Relaxed structures from a DFT study of C on F's site in YOF (R-3m)

They can include metastable forms and reference structures, such as a clean host or a free molecule. Learned potentials proposed many of the starting structures, and made any amorphous part.

A periodic cell (CF43O44Y44, charge -2, atomic moments summing to 0.7 μB), relaxed in r2SCAN:
132
Lattice="-1.8981 -1.0959 12.5995 -11.3886 2.1917 -6.2998 3.7962 -10.9587 -6.2998" pbc="T T T"
O -7.595 -8.775 -10.366
O -5.682 -7.672 -8.592
O -7.596 -4.359 -8.622
Y -3.802 -8.782 -8.042
Y -5.703 -5.49 -8.036
Y -7.595 -8.777 -7.911
F -7.592 -6.452 -7.059
F -1.906 -9.868 -6.989
F -3.78 -6.564 -6.995
F -9.483 -3.304 -6.976
C -7.595 -8.757 -5.585
F -0.007 -8.763 -5.616
F -3.78 -8.74 -5.621
F -9.511 -5.489 -5.612
F -5.67 -5.482 -5.623
F -1.894 -5.458 -5.613
F -7.587 -2.193 -5.631
F -9.47 1.072 -5.611
Y -1.912 -9.861 -4.566
Y 1.905 -9.877 -4.552
Y -5.775 -9.771 -4.609
Y -7.597 -6.725 -4.598
Y 0.001 -6.573 -4.557
Y -9.476 -3.311 -4.563
Y -5.698 -3.315 -4.573
Y -7.576 -0.016 -4.581
Y -3.778 -6.558 -4.549
O -1.885 -7.667 -4.001
O 1.892 -7.673 -4.007
O -7.588 -4.364 -4.008
O -3.783 -4.365 -4.003
O -9.478 -1.106 -4.014
O -5.67 -1.118 -4.037
O -5.571 -7.599 -3.905
O -5.701 -9.852 -2.271
O -1.903 -9.852 -2.292
O 1.879 -9.863 -2.294
O -7.594 -6.599 -2.266
O 0.004 -6.57 -2.283
O -9.494 -3.306 -2.292
O -5.686 -3.3 -2.295
O -1.879 -3.285 -2.286
O -11.385 -0.022 -2.29
O -7.541 -0.03 -2.343
O -3.799 0.007 -2.291
O -3.739 -6.539 -2.241
Y -7.591 -4.41 -1.766
Y -5.682 -1.11 -1.759
Y -1.88 -1.083 -1.758
Y -9.506 -7.665 -1.716
Y -5.681 -7.664 -1.721
Y -1.887 -7.667 -1.726
Y 1.902 -7.681 -1.73
Y -3.778 -4.372 -1.734
Y 0.01 -4.381 -1.727
Y -9.476 -1.105 -1.747
F -9.336 0.99 -0.783
F -3.787 -8.766 -0.679
F -0.016 -8.76 -0.683
F -9.503 -5.474 -0.687
F -5.688 -5.473 -0.681
F -1.868 -5.459 -0.658
F -7.583 -2.199 -0.702
F -3.788 -2.197 -0.7
F 0.002 -2.194 -0.678
F -7.594 -8.769 -0.65
F -0.018 -10.941 0.677
F -9.506 -7.654 0.701
F -5.688 -7.667 0.704
F -1.916 -7.657 0.69
F -7.606 -4.396 0.669
F -3.796 -4.384 0.684
F 0.012 -4.382 0.694
F -9.495 -1.116 0.67
F -5.684 -1.102 0.657
F -1.916 -1.108 0.679
Y -7.61 -8.784 1.744
Y -3.804 -8.769 1.736
Y -9.496 -5.475 1.73
Y -5.708 -5.482 1.728
Y -1.898 -5.474 1.738
Y -11.392 -2.185 1.733
Y -7.608 -2.173 1.715
Y -3.811 -2.194 1.719
Y 0.006 -2.184 1.745
Y -0.02 -8.758 1.755
O -5.693 -9.872 2.284
O -1.917 -9.865 2.295
O -7.6 -6.579 2.286
O -3.802 -6.57 2.289
O -0.009 -6.564 2.298
O -9.492 -3.284 2.277
O -5.721 -3.296 2.258
O -1.903 -3.286 2.283
O -11.388 -0.085 2.334
O -7.553 -0.016 2.286
O -3.806 -0.005 2.281
O 1.77 -9.796 2.4
O -3.801 -8.761 4.005
O -5.701 -5.477 3.996
O -1.91 -5.484 4.006
O -11.386 -2.219 4.031
O -7.601 -2.196 3.996
O -3.846 -2.218 3.955
O -0.063 -8.737 4.059
Y -5.711 -3.288 4.543
Y -7.607 0.008 4.531
Y -1.913 -9.861 4.573
Y -3.807 -6.572 4.563
Y -0.012 -6.569 4.572
Y -9.493 -3.289 4.553
Y -1.91 -3.284 4.556
Y -11.387 0.007 4.555
Y -3.804 -0.01 4.556
F -2.053 -1.198 5.516
F -0.014 -10.962 5.622
F -1.937 -7.655 5.637
F -7.601 -4.391 5.601
F -3.804 -4.382 5.598
F -0.007 -4.399 5.605
F -9.477 -1.104 5.601
F -5.7 -1.101 5.6
F -5.694 -3.301 6.949
F -0.01 -6.588 6.983
F -1.899 -3.308 6.977
F -7.593 0 6.975
Y -3.784 -4.36 8.033
Y -5.679 -1.102 8.025
Y -1.818 -1.003 7.993
O -1.898 -5.484 8.599
O -3.834 -2.205 8.595
O -1.888 -1.087 10.332

A periodic cell (CF43O44Y44, atomic moments summing to 0.7 μB), relaxed in r2SCAN:
132
Lattice="-1.8981 -1.0959 12.5995 -11.3886 2.1917 -6.2998 3.7962 -10.9587 -6.2998" pbc="T T T"
O -7.603 -8.75 -10.276
O -5.702 -7.662 -8.559
O -7.581 -4.333 -8.634
Y -5.68 -5.453 -8.064
Y -3.795 -8.745 -8.015
Y -7.631 -8.741 -7.904
F -7.551 -6.385 -7.052
F -1.875 -9.844 -6.994
F -3.769 -6.549 -7.001
F -9.472 -3.314 -6.959
F 0.012 -8.766 -5.619
F -3.791 -8.738 -5.631
F -9.474 -5.478 -5.557
F -1.836 -5.506 -5.647
F -5.6 -5.406 -5.634
F -7.585 -2.132 -5.632
F -9.5 1.108 -5.593
C -8.013 -8.517 -5.362
Y -1.92 -9.857 -4.571
Y -5.816 -9.784 -4.572
Y -3.733 -6.565 -4.562
Y 0.03 -6.596 -4.562
Y -7.385 -6.429 -4.608
Y -9.483 -3.255 -4.569
Y -5.661 -3.222 -4.561
Y -7.604 0.023 -4.553
Y 1.897 -9.876 -4.535
O -9.051 -7.919 -4.488
O -1.87 -7.671 -4.007
O 1.922 -7.685 -4.006
O -5.587 -7.599 -3.967
O -3.776 -4.377 -3.999
O -7.557 -4.245 -4.001
O -9.496 -1.075 -3.993
O -5.699 -1.056 -3.993
O -1.909 -9.86 -2.296
O 1.887 -9.864 -2.251
O -5.739 -9.823 -2.299
O -7.613 -6.556 -2.327
O -3.75 -6.551 -2.266
O 0.019 -6.588 -2.285
O -9.497 -3.281 -2.295
O -5.664 -3.257 -2.28
O -1.879 -3.305 -2.266
O -11.403 0.015 -2.261
O -7.613 0.026 -2.266
O -3.788 0.022 -2.291
Y -9.415 -7.708 -1.658
Y -1.884 -7.671 -1.738
Y 1.928 -7.66 -1.735
Y -5.672 -7.646 -1.73
Y -3.78 -4.372 -1.724
Y 0.011 -4.397 -1.718
Y -7.584 -4.347 -1.742
Y -9.512 -1.079 -1.718
Y -5.698 -1.067 -1.725
Y -1.908 -1.103 -1.73
F -7.583 -8.767 -0.667
F -3.801 -8.754 -0.691
F 0.009 -8.779 -0.695
F -9.494 -5.491 -0.695
F -5.702 -5.471 -0.707
F -1.871 -5.487 -0.66
F -7.592 -2.18 -0.697
F -3.789 -2.167 -0.683
F 0.001 -2.166 -0.682
F -9.551 1.14 -0.628
F 0.002 -10.966 0.74
F -9.477 -7.676 0.662
F -5.694 -7.663 0.685
F -1.869 -7.692 0.679
F -7.602 -4.381 0.661
F -3.797 -4.378 0.676
F 0.016 -4.364 0.695
F -9.512 -1.087 0.664
F -5.703 -1.073 0.683
F -1.899 -1.086 0.694
Y -0.002 -8.758 1.638
Y -3.802 -8.766 1.732
Y -9.477 -5.466 1.727
Y -5.694 -5.47 1.714
Y -1.891 -5.476 1.722
Y -11.374 -2.244 1.737
Y -7.611 -2.151 1.722
Y -3.812 -2.19 1.725
Y -7.603 -8.777 1.776
Y -0.006 -2.16 1.765
O -5.696 -9.848 2.305
O -1.885 -9.836 2.277
O -7.589 -6.575 2.276
O -3.787 -6.575 2.267
O -0.003 -6.588 2.268
O -9.479 -3.275 2.274
O -5.724 -3.281 2.256
O -1.9 -3.289 2.282
O -11.392 -0.114 2.337
O -7.633 0.04 2.276
O -3.805 0.002 2.296
O 0.18 -8.865 3.852
O -3.776 -8.769 4.004
O -5.676 -5.468 3.976
O -1.883 -5.508 3.989
O -11.387 -2.227 4.039
O -7.595 -2.16 3.997
O -3.836 -2.221 3.962
Y -1.855 -9.868 4.536
Y -3.785 -6.577 4.54
Y 0.034 -6.598 4.523
Y -5.707 -3.281 4.541
Y -1.911 -3.312 4.537
Y -7.619 0.029 4.537
Y -9.48 -3.273 4.565
Y -11.394 -0.019 4.573
Y -3.811 -0.024 4.558
F -1.795 -7.723 5.543
F 0.014 -10.943 5.625
F -7.599 -4.363 5.593
F -3.807 -4.397 5.601
F -0.003 -4.42 5.595
F -2.053 -1.227 5.553
F -9.499 -1.052 5.607
F -5.692 -1.082 5.616
F 0.01 -6.601 6.977
F -1.903 -3.397 6.972
F -5.713 -3.284 6.958
F -7.598 0.017 6.985
Y -3.801 -4.428 8.041
Y -1.913 -1.335 7.992
Y -5.697 -1.088 8.027
O -1.892 -5.513 8.61
O -3.885 -2.276 8.608
O -1.917 -1.073 10.276

A periodic cell (CF43O44Y44, charge +2, atomic moments summing to 0.7 μB), relaxed in r2SCAN:
132
Lattice="-1.8981 -1.0959 12.5995 -11.3886 2.1917 -6.2998 3.7962 -10.9587 -6.2998" pbc="T T T"
O -7.595 -8.757 -10.312
O -5.695 -7.664 -8.593
O -7.587 -4.37 -8.578
Y -7.578 -8.768 -8.089
Y -5.674 -5.457 -8.058
Y -3.79 -8.748 -8.015
F -1.875 -9.846 -6.984
F -3.799 -6.575 -6.981
F -7.554 -6.519 -6.965
F -9.482 -3.34 -6.932
F -3.783 -8.786 -5.608
F 0.014 -8.768 -5.608
F -1.858 -5.529 -5.635
F -5.607 -5.377 -5.628
F -7.588 -2.131 -5.619
F -9.501 1.115 -5.62
F -9.46 -5.571 -5.449
C -8.034 -8.511 -5.341
Y -1.881 -9.865 -4.556
O -8.889 -8.014 -4.584
Y -3.75 -6.595 -4.575
Y 0.027 -6.598 -4.554
Y -7.356 -6.26 -4.593
Y -9.505 -3.23 -4.56
Y -5.642 -3.178 -4.553
Y -7.613 0.025 -4.553
Y 1.883 -9.866 -4.54
O -5.696 -7.656 -4.056
O -1.882 -7.677 -4.005
O 1.918 -7.684 -3.987
O -3.801 -4.405 -3.994
O -7.545 -4.214 -3.989
O -9.503 -1.076 -3.999
O -5.702 -1.036 -3.975
O -7.679 -6.557 -2.39
O -1.889 -9.861 -2.276
O 1.91 -9.872 -2.253
O -5.71 -9.849 -2.307
O -3.813 -6.592 -2.304
O 0.013 -6.599 -2.274
O -9.502 -3.282 -2.29
O -5.672 -3.252 -2.271
O -1.897 -3.322 -2.262
O -11.401 0.007 -2.3
O -7.631 0.027 -2.252
O -3.784 0.026 -2.282
Y -5.706 -7.668 -1.755
Y -1.908 -7.67 -1.747
Y 1.916 -7.669 -1.728
Y -3.804 -4.391 -1.72
Y 0 -4.401 -1.722
Y -7.592 -4.327 -1.707
Y -9.511 -1.086 -1.717
Y -5.705 -1.064 -1.703
Y -1.935 -1.119 -1.701
Y -9.464 -7.681 -1.564
F -7.598 -8.762 -0.698
F -3.817 -8.758 -0.692
F 0.016 -8.785 -0.66
F -9.496 -5.485 -0.666
F -5.743 -5.496 -0.726
F -1.906 -5.501 -0.678
F -7.594 -2.183 -0.682
F -3.793 -2.172 -0.675
F -0.005 -2.137 -0.715
F -9.602 1.162 -0.604
F -9.481 -7.669 0.697
F -5.714 -7.668 0.667
F -1.917 -7.67 0.673
F -7.597 -4.372 0.683
F -3.822 -4.382 0.672
F -0.002 -4.351 0.674
F -9.476 -1.094 0.691
F -5.695 -1.08 0.7
F -1.903 -1.082 0.691
F 0.105 -10.932 0.873
Y -0.136 -8.678 1.648
Y -7.578 -8.764 1.749
Y -3.837 -8.757 1.734
Y -5.698 -5.47 1.728
Y -1.928 -5.451 1.723
Y -11.364 -2.252 1.741
Y -3.809 -2.188 1.741
Y -0.008 -2.183 1.722
Y -9.437 1.057 1.748
Y -9.482 -5.462 1.763
Y -7.58 -2.188 1.753
O -5.703 -9.852 2.304
O -1.925 -9.826 2.282
O -7.593 -6.569 2.284
O -3.804 -6.573 2.28
O -0.032 -6.55 2.267
O -9.473 -3.282 2.311
O -5.699 -3.284 2.294
O -1.909 -3.282 2.28
O -11.399 -0.031 2.263
O -7.585 0.007 2.309
O -3.789 0.002 2.318
O 0.177 -8.857 3.841
O -3.791 -8.765 4.017
O -5.686 -5.476 3.998
O -1.892 -5.491 4.003
O -11.389 -2.198 4.022
O -7.575 -2.167 4.034
O -3.797 -2.197 4.012
Y -1.882 -9.863 4.549
Y 0.018 -6.578 4.538
Y -1.904 -3.31 4.539
Y -3.792 -6.575 4.553
Y -9.475 -3.272 4.591
Y -5.689 -3.29 4.572
Y -11.391 -0.003 4.554
Y -7.587 0.012 4.589
Y -3.793 -0.011 4.57
F 0.013 -10.934 5.642
F -1.795 -7.721 5.551
F -7.595 -4.358 5.61
F -3.814 -4.404 5.618
F 0.004 -4.396 5.611
F -1.932 -1.159 5.644
F -9.505 -1.056 5.606
F -5.635 -1.053 5.67
F 0.013 -6.586 6.99
F -1.928 -3.425 6.981
F -5.711 -3.276 6.982
F -7.601 0.008 6.989
Y -3.829 -4.49 8.049
Y -2.038 -1.46 8.018
Y -5.721 -1.075 8.05
O -1.891 -5.517 8.614
O -3.902 -2.32 8.621
O -1.946 -1.024 10.218

A periodic cell (CF43O44Y44, charge +5), relaxed in r2SCAN:
132
Lattice="-1.8981 -1.0959 12.5995 -11.3886 2.1917 -6.2998 3.7962 -10.9587 -6.2998" pbc="T T T"
O -7.592 -8.754 -10.313
O -5.704 -7.674 -8.568
O -7.59 -4.425 -8.526
Y -7.601 -8.762 -8.106
Y -3.792 -8.738 -8.03
Y -5.667 -5.474 -8.019
F -3.798 -6.571 -6.967
F -9.498 -3.23 -6.989
F -1.967 -9.818 -6.916
F -7.582 -6.689 -6.854
F 0.044 -8.794 -5.634
F -1.831 -5.489 -5.65
F -7.608 -2.085 -5.636
F -9.497 1.145 -5.623
F -3.86 -8.674 -5.463
F -9.559 -5.523 -5.503
F -5.638 -5.569 -5.44
Y -3.603 -6.472 -4.665
Y -1.778 -9.88 -4.555
Y 1.907 -9.866 -4.564
Y 0.056 -6.63 -4.571
Y -7.606 -6.094 -4.647
Y -9.571 -3.154 -4.578
Y -5.662 -3.158 -4.535
Y -7.63 0.028 -4.532
C -7.587 -8.75 -4.413
O -8.705 -8.103 -4.429
O -6.468 -8.104 -4.427
O -1.844 -7.659 -4.033
O 1.934 -7.691 -3.999
O -3.766 -4.358 -4.004
O -7.618 -4.116 -3.998
O -9.54 -1.043 -4.004
O -5.746 -1.041 -3.945
O -3.988 -6.692 -2.503
O -5.677 -9.868 -2.419
O -7.592 -6.529 -2.422
O 1.904 -9.854 -2.279
O -1.883 -9.843 -2.282
O 0.007 -6.584 -2.288
O -9.528 -3.26 -2.294
O -5.704 -3.257 -2.254
O -1.879 -3.302 -2.276
O -11.415 0.015 -2.289
O -7.657 0.028 -2.23
O -3.839 0.043 -2.24
Y -1.927 -7.671 -1.787
Y -0.011 -4.376 -1.761
Y 0.011 -10.935 -1.733
Y 1.883 -7.672 -1.748
Y -3.83 -4.375 -1.736
Y -7.61 -4.307 -1.692
Y -9.539 -1.078 -1.74
Y -5.732 -1.065 -1.663
Y -1.959 -1.115 -1.685
Y -9.464 -7.674 -1.613
Y -5.721 -7.678 -1.611
F -2.003 -5.529 -0.781
F -7.591 -8.762 -0.723
F -3.841 -8.759 -0.702
F -0.031 -8.744 -0.687
F -9.468 -5.504 -0.703
F -5.686 -5.518 -0.704
F -3.777 -2.21 -0.707
F 0.026 -2.141 -0.697
F -7.677 -2.157 -0.607
F -9.621 1.14 -0.545
F -1.981 -7.636 0.646
F -0.067 -4.344 0.63
F -9.44 -7.676 0.67
F -5.733 -7.68 0.67
F -7.556 -4.41 0.684
F -3.818 -4.367 0.674
F -5.638 -1.132 0.678
F -1.907 -1.079 0.675
F 0.055 -10.83 0.844
F -9.613 -1.114 0.865
Y -0.225 -8.622 1.616
Y -1.954 -5.426 1.708
Y -11.368 -2.45 1.658
Y -0.049 -2.17 1.728
Y -9.093 0.863 1.671
Y -7.584 -8.756 1.79
Y -3.853 -8.748 1.752
Y -9.447 -5.531 1.776
Y -5.675 -5.471 1.768
Y -7.522 -2.309 1.791
Y -3.797 -2.191 1.752
O -11.389 0.92 1.866
O -0.065 -6.515 2.248
O -5.711 -9.849 2.323
O -1.964 -9.814 2.285
O -7.56 -6.575 2.336
O -3.811 -6.569 2.291
O -9.463 -3.372 2.324
O -5.661 -3.305 2.348
O -1.916 -3.271 2.301
O -7.387 -0.137 2.327
O -3.76 -0.001 2.32
O 0.197 -8.859 3.786
O -11.39 -2.003 3.838
O -3.8 -8.758 4.032
O -1.893 -5.471 4
O -5.665 -5.467 4.061
O -7.577 -2.228 4.089
O -3.769 -2.164 4.066
Y -1.891 -9.855 4.548
Y -3.766 -6.566 4.549
Y 0.017 -6.587 4.499
Y -1.892 -3.299 4.548
Y -9.473 -3.286 4.593
Y -5.659 -3.293 4.631
Y -7.543 -0.025 4.621
Y -11.39 0.023 4.7
F -1.782 -7.721 5.54
F 0.056 -10.928 5.596
F -0.016 -4.399 5.631
F -9.529 -1.038 5.6
F -7.629 -4.468 5.697
F -3.726 -4.333 5.702
F -5.638 -1.022 5.693
F -1.804 -1.028 5.75
F 0.045 -6.643 6.96
F -5.758 -3.258 6.977
F -7.644 0.009 6.989
F -1.77 -3.278 7.183
Y -2.298 -1.301 7.969
Y -3.805 -4.438 8.062
Y -5.828 -1.053 8.076
O -1.888 -5.556 8.579
O -4.019 -2.278 8.627
O -1.912 -1.096 10.182

A periodic cell (CF43O44Y44, charge +4, atomic moments summing to 0.7 μB), relaxed in r2SCAN:
132
Lattice="-1.8981 -1.0959 12.5995 -11.3886 2.1917 -6.2998 3.7962 -10.9587 -6.2998" pbc="T T T"
O -7.596 -8.77 -10.318
O -5.704 -7.684 -8.576
O -7.593 -4.442 -8.538
Y -7.6 -8.772 -8.105
Y -3.795 -8.752 -8.037
Y -5.671 -5.49 -8.026
F -3.792 -6.584 -6.976
F -9.498 -3.256 -6.991
F -1.979 -9.827 -6.92
F -7.585 -6.718 -6.853
F -1.844 -5.502 -5.65
F 0.016 -8.798 -5.626
F -7.605 -2.124 -5.628
F -9.499 1.127 -5.633
F -3.89 -8.676 -5.462
F -9.55 -5.567 -5.501
F -5.645 -5.614 -5.447
Y -3.62 -6.487 -4.655
Y -1.804 -9.897 -4.556
Y 1.905 -9.875 -4.578
Y 0.042 -6.636 -4.567
Y -7.603 -6.202 -4.62
Y -9.554 -3.19 -4.578
Y -7.636 0.012 -4.55
Y -5.681 -3.191 -4.538
O -6.437 -8.102 -4.152
O -8.746 -8.098 -4.144
O -1.857 -7.675 -4.034
O 1.924 -7.703 -4.005
O -3.774 -4.367 -4.009
O -7.619 -4.181 -4.011
O -9.537 -1.066 -4.008
O -5.746 -1.059 -3.955
C -7.59 -8.764 -3.783
O -3.974 -6.691 -2.486
O -5.599 -9.924 -2.33
O -1.879 -9.861 -2.286
O 1.903 -9.868 -2.286
O 0.004 -6.595 -2.29
O -7.594 -6.463 -2.331
O -9.527 -3.268 -2.298
O -5.71 -3.268 -2.254
O -1.888 -3.315 -2.278
O -11.411 0.003 -2.298
O -7.662 0.018 -2.24
O -3.848 0.029 -2.243
Y -1.936 -7.685 -1.781
Y 1.881 -7.686 -1.75
Y -0.011 -4.385 -1.758
Y -9.441 -7.706 -1.672
Y -5.753 -7.706 -1.67
Y -3.838 -4.398 -1.736
Y -7.617 -4.321 -1.688
Y -9.54 -1.089 -1.739
Y -5.739 -1.075 -1.673
Y -1.968 -1.131 -1.683
F -1.993 -5.536 -0.776
F -7.595 -8.778 -0.691
F -3.814 -8.752 -0.687
F -0.025 -8.753 -0.696
F -9.512 -5.507 -0.688
F -5.66 -5.519 -0.685
F -3.799 -2.228 -0.695
F 0.032 -2.196 -0.689
F -7.684 -2.15 -0.599
F -9.633 1.137 -0.548
F -1.955 -7.642 0.65
F -0.065 -4.381 0.639
F -9.445 -7.691 0.661
F -5.733 -7.693 0.66
F -7.561 -4.417 0.681
F -3.802 -4.38 0.683
F -5.642 -1.137 0.679
F -1.908 -1.096 0.672
F 0.092 -10.828 0.842
F -9.644 -1.105 0.859
Y -0.208 -8.647 1.626
Y -3.853 -8.761 1.736
Y -1.948 -5.442 1.712
Y -11.374 -2.446 1.663
Y -0.035 -2.186 1.712
Y -9.175 0.891 1.693
Y -7.589 -8.774 1.77
Y -9.454 -5.545 1.759
Y -5.678 -5.486 1.753
Y -7.529 -2.302 1.789
Y -3.795 -2.205 1.75
O -11.393 0.859 2.164
O -5.709 -9.862 2.314
O -1.961 -9.833 2.278
O -7.564 -6.59 2.326
O -3.809 -6.586 2.285
O -0.055 -6.536 2.256
O -9.463 -3.377 2.318
O -5.662 -3.315 2.337
O -1.907 -3.283 2.3
O -7.426 -0.13 2.309
O -3.765 -0.014 2.312
O 0.173 -8.865 3.801
O -11.391 -2.035 3.843
O -3.799 -8.773 4.021
O -1.897 -5.484 3.993
O -5.665 -5.482 4.053
O -7.572 -2.246 4.086
O -3.763 -2.179 4.058
Y -3.768 -6.583 4.543
Y 0.017 -6.604 4.508
Y -1.885 -3.311 4.547
Y -1.885 -9.866 4.55
Y -9.483 -3.299 4.591
Y -5.654 -3.31 4.621
Y -11.393 0.041 4.638
Y -7.538 -0.04 4.624
Y -3.782 0.009 4.563
F -1.795 -7.73 5.545
F 0.022 -10.914 5.61
F -0.021 -4.417 5.622
F -9.543 -1.092 5.606
F -7.63 -4.486 5.69
F -3.72 -4.345 5.698
F -5.613 -1.039 5.701
F -1.791 -1.042 5.746
F 0.022 -6.644 6.974
F -5.763 -3.275 6.974
F -7.643 -0.012 6.986
F -1.751 -3.274 7.181
Y -2.222 -1.272 7.993
Y -3.808 -4.431 8.058
Y -5.81 -1.079 8.072
O -1.901 -5.556 8.577
O -3.985 -2.27 8.606
O -1.997 -1.154 10.272

A periodic cell (CF43O44Y44, charge +1, atomic moments summing to 1.3 μB), relaxed in r2SCAN:
132
Lattice="-1.8981 -1.0959 12.5995 -11.3886 2.1917 -6.2998 3.7962 -10.9587 -6.2998" pbc="T T T"
O -7.599 -8.755 -10.319
O -5.7 -7.665 -8.587
O -7.585 -4.354 -8.613
Y -5.678 -5.455 -8.069
Y -7.598 -8.761 -8.02
Y -3.794 -8.753 -8.025
F -1.876 -9.848 -7.002
F -3.788 -6.561 -7
F -7.549 -6.442 -7.007
F -9.478 -3.322 -6.958
F -1.845 -5.519 -5.654
F -3.795 -8.758 -5.628
F 0.01 -8.769 -5.625
F -5.61 -5.395 -5.636
F -7.582 -2.143 -5.632
F -9.499 1.107 -5.618
F -9.471 -5.495 -5.507
C -7.943 -8.565 -5.448
O -8.95 -7.978 -4.744
Y -1.909 -9.864 -4.573
Y -5.752 -9.831 -4.576
Y -3.741 -6.579 -4.575
Y 0.027 -6.601 -4.567
Y -7.379 -6.347 -4.606
Y -9.498 -3.247 -4.578
Y -5.651 -3.206 -4.567
Y -7.608 0.02 -4.566
Y 1.885 -9.874 -4.545
O -1.877 -7.676 -4.015
O 1.917 -7.686 -4.003
O -5.632 -7.609 -4.011
O -3.785 -4.39 -4.007
O -7.55 -4.253 -4.005
O -9.5 -1.078 -4.008
O -5.699 -1.051 -3.996
O -7.668 -6.569 -2.381
O -1.901 -9.863 -2.295
O 1.899 -9.873 -2.267
O -5.734 -9.833 -2.317
O -3.777 -6.568 -2.286
O 0.016 -6.596 -2.287
O -9.501 -3.286 -2.307
O -5.674 -3.258 -2.289
O -1.889 -3.31 -2.275
O -11.405 0.008 -2.294
O -7.615 0.02 -2.279
O -3.783 0.021 -2.301
Y -5.69 -7.656 -1.754
Y -1.896 -7.673 -1.752
Y 1.923 -7.669 -1.737
Y -3.792 -4.38 -1.733
Y 0.005 -4.401 -1.731
Y -7.594 -4.341 -1.734
Y -9.509 -1.082 -1.73
Y -5.702 -1.069 -1.727
Y -1.921 -1.109 -1.727
Y -9.447 -7.692 -1.592
F -7.593 -8.765 -0.686
F -3.816 -8.758 -0.703
F 0.018 -8.786 -0.69
F -9.498 -5.487 -0.686
F -5.735 -5.488 -0.733
F -1.889 -5.49 -0.677
F -7.598 -2.184 -0.702
F -3.792 -2.169 -0.693
F -0.004 -2.14 -0.716
F -9.546 1.129 -0.654
F -9.482 -7.669 0.679
F -5.707 -7.665 0.668
F -1.891 -7.684 0.661
F -7.603 -4.378 0.661
F -3.818 -4.381 0.66
F 0.006 -4.353 0.672
F -9.505 -1.089 0.669
F -5.702 -1.078 0.679
F -1.905 -1.086 0.679
F 0.024 -10.962 0.804
Y -0.074 -8.719 1.623
Y -3.822 -8.762 1.722
Y -9.482 -5.463 1.741
Y -5.7 -5.47 1.713
Y -1.914 -5.463 1.712
Y -11.371 -2.25 1.731
Y -7.601 -2.165 1.727
Y -3.814 -2.189 1.722
Y -0.008 -2.173 1.731
Y -7.59 -8.772 1.753
O -5.7 -9.853 2.294
O -1.91 -9.829 2.27
O -7.593 -6.572 2.273
O -3.796 -6.575 2.262
O -0.025 -6.568 2.257
O -9.477 -3.28 2.284
O -5.717 -3.282 2.264
O -1.908 -3.287 2.269
O -11.409 -0.09 2.298
O -7.617 0.026 2.28
O -3.802 0.001 2.298
O 0.187 -8.868 3.825
O -3.785 -8.768 4.001
O -5.68 -5.473 3.977
O -1.891 -5.502 3.986
O -11.389 -2.217 4.027
O -7.586 -2.164 4.005
O -3.817 -2.21 3.974
Y -1.87 -9.866 4.529
Y -3.792 -6.578 4.536
Y 0.023 -6.59 4.518
Y -5.698 -3.285 4.544
Y -1.91 -3.312 4.529
Y -7.608 0.02 4.547
Y -9.478 -3.274 4.569
Y -11.396 -0.011 4.551
Y -3.802 -0.021 4.556
F -1.791 -7.727 5.532
F 0.011 -10.939 5.627
F -7.589 -4.366 5.587
F -3.811 -4.4 5.601
F -0.001 -4.412 5.589
F -2.009 -1.207 5.6
F -9.506 -1.056 5.595
F -5.667 -1.073 5.629
F 0.009 -6.597 6.973
F -1.913 -3.408 6.971
F -5.709 -3.28 6.965
F -7.599 0.01 6.976
Y -3.81 -4.459 8.033
Y -1.981 -1.39 7.998
Y -5.71 -1.083 8.024
O -1.893 -5.519 8.602
O -3.874 -2.294 8.602
O -1.935 -1.026 10.224
